Relaxed structures: SnGeO4

In SnGeO4, every Sn atom was replaced by Si or Hf. Each began in the structure of SnGeO4, and the atoms and the lattice relaxed within its symmetry.

SnGeO4 (Cmmm), relaxed in PBEsol (VASP):
{"group": "Cmmm", "cell": {"a": 6.451, "b": 6.562, "c": 3.06}, "sites": [["Ge", "2a", 0, 0, 0], ["O", "4g", 0.2081, 0.5, 0], ["O", "4j", 0, 0.183, 0.5], ["Sn", "2c", 0, 0.5, 0.5]]}

SnGeO4 (Cmmm), relaxed in MS2 (VASP):
{"group": "Cmmm", "cell": {"a": 6.462, "b": 6.566, "c": 3.06}, "sites": [["Ge", "2a", 0, 0, 0], ["O", "4g", 0.2068, 0.5, 0], ["O", "4j", 0, 0.1837, 0.5], ["Sn", "2c", 0, 0.5, 0.5]]}

SiGeO4 (Cmmm), relaxed in PBEsol (VASP):
{"group": "Cmmm", "cell": {"a": 6.062, "b": 6.129, "c": 2.785}, "sites": [["Ge", "2a", 0, 0, 0], ["O", "4h", 0.2032, 0, 0.5], ["O", "4i", 0, 0.3141, 0], ["Si", "2c", 0, 0.5, 0.5]]}

SiGeO4 (Cmmm), relaxed in MS2 (VASP):
{"group": "Cmmm", "cell": {"a": 6.064, "b": 6.129, "c": 2.791}, "sites": [["Ge", "2a", 0, 0, 0], ["O", "4h", 0.2046, 0, 0.5], ["O", "4i", 0, 0.315, 0], ["Si", "2c", 0, 0.5, 0.5]]}

HfGeO4 (Cmmm), relaxed in MS2 (VASP):
{"group": "Cmmm", "cell": {"a": 6.515, "b": 6.637, "c": 3.048}, "sites": [["Ge", "2a", 0, 0, 0], ["Hf", "2c", 0, 0.5, 0.5], ["O", "4g", 0.208, 0.5, 0], ["O", "4j", 0, 0.185, 0.5]]}
